Relaxed structures: Hf2Ti3CN4

The amount of B in Hf2Ti3CN4 was varied, by putting it in place of one N atom (next to 3 Hf and 3 Ti) in cells of 30 and 10 atoms. In each cell the atoms and the lattice relaxed.

Hf2Ti3CN4 (R-3m), relaxed in r2SCAN+D3(BJ):
{"group": "R-3m", "cell": {"a": 3.1, "c": 37.545}, "sites": [["C", "3b", 0, 0, 0.5], ["Hf", "6c", 0, 0, 0.2022], ["N", "6c", 0, 0, 0.0949], ["N", "6c", 0, 0, 0.3016], ["Ti", "3a", 0, 0, 0], ["Ti", "6c", 0, 0, 0.3959]]}

B substituting for N (next to 3 Hf and 3 Ti) in Hf2Ti3CN4 (R-3m), 8.33% B, relaxed in r2SCAN:
30
Lattice="4.6839 2.7043 0.0005 -0.0002 5.4088 0.0002 1.5622 0.902 12.618" pbc="T T T"
N 1.554 0.897 1.174
N 3.13 3.602 1.174
N 4.684 6.319 1.174
Ti 3.134 1.809 2.383
Ti 1.552 4.514 2.384
Ti 4.685 4.496 2.384
N 1.562 2.705 3.591
B 4.684 2.704 3.582
N 3.123 5.409 3.591
Hf 1.577 0.911 4.975
Hf 3.107 3.615 4.975
Hf 4.684 6.292 4.975
C 3.125 1.804 6.345
C 1.56 4.508 6.345
C 4.684 4.506 6.346
Hf 1.562 2.705 7.656
Hf 4.684 2.704 7.662
Hf 3.123 5.409 7.657
N 1.56 0.9 9.022
N 3.125 3.605 9.022
N 4.684 6.313 9.022
Ti 3.129 1.807 10.258
Ti 1.564 4.499 10.258
Ti 4.678 4.514 10.258
N 1.562 2.708 11.412
N 4.682 2.703 11.412
N 3.126 5.408 11.412
Ti 1.563 0.902 12.56
Ti 3.122 3.606 12.599
Ti 4.684 6.31 12.6

B substituting for N (next to 3 Hf and 3 Ti) in Hf2Ti3CN4 (R-3m), 8.33% B, relaxed in PBEsol:
30
Lattice="4.6515 2.6855 0.0002 -0.0005 5.372 0.0001 1.5509 0.8954 12.5371" pbc="T T T"
N 1.543 0.891 1.165
N 3.108 3.577 1.165
N 4.651 6.275 1.165
Ti 3.097 1.788 2.357
Ti 1.555 4.475 2.358
Ti 4.652 4.481 2.358
N 1.55 2.686 3.561
B 4.652 2.686 3.55
N 3.101 5.372 3.561
Hf 1.57 0.907 4.941
Hf 3.081 3.592 4.941
Hf 4.651 6.244 4.941
C 3.104 1.792 6.301
C 1.548 4.478 6.301
C 4.651 4.474 6.301
Hf 1.551 2.686 7.616
Hf 4.651 2.685 7.62
Hf 3.101 5.372 7.616
N 1.549 0.894 8.975
N 3.103 3.58 8.974
N 4.651 6.269 8.974
Ti 3.104 1.792 10.192
Ti 1.552 4.471 10.192
Ti 4.648 4.481 10.192
N 1.551 2.688 11.342
N 4.65 2.685 11.341
N 3.103 5.371 11.342
Ti 1.552 0.896 12.492
Ti 3.1 3.581 12.516
Ti 4.651 6.267 12.516

B substituting for N (next to 3 Hf and 3 Ti) in Hf2Ti3CN4 (R-3m), 25% B, relaxed in r2SCAN:
10
Lattice="1.5655 2.7116 0 3.1311 0 0 1.5655 -0.9039 -12.8747" pbc="T T T"
N 3.131 0 -11.754
Ti 4.697 0.904 -10.522
B 3.131 1.808 -9.211
Hf 3.131 0 -7.715
C 1.566 0.904 -6.318
Hf 3.131 1.808 -5.017
N 3.131 0 -3.653
Ti 1.566 0.904 -2.408
N 3.131 1.808 -1.251
Ti 3.131 0 -0.087

B substituting for N (next to 3 Hf and 3 Ti) in Hf2Ti3CN4 (R-3m), 25% B, relaxed in PBEsol:
10
Lattice="1.5529 2.6896 0 3.1057 0 0 1.5529 -0.8965 -12.8142" pbc="T T T"
N 3.106 0 -11.694
Ti 4.659 0.897 -10.501
B 3.106 1.793 -9.172
Hf 3.106 0 -7.668
C 1.553 0.897 -6.295
Hf 3.106 1.793 -4.979
N 3.106 0 -3.626
Ti 1.553 0.897 -2.395
N 3.106 1.793 -1.242
Ti 3.106 0 -0.091

B substituting for N (next to 3 Hf and 3 Ti) in Hf2Ti3CN4 (R-3m), 25% B, relaxed in r2SCAN+D3(BJ):
10
Lattice="1.5594 2.7009 0 3.1187 0 0 1.5594 -0.9003 -12.825" pbc="T T T"
N 3.119 0 -11.709
Ti 4.678 0.9 -10.484
B 3.119 1.801 -9.178
Hf 3.119 0 -7.688
C 1.559 0.9 -6.296
Hf 3.119 1.801 -4.996
N 3.119 0 -3.635
Ti 1.559 0.9 -2.398
N 3.119 1.801 -1.244
Ti 3.119 0 -0.085
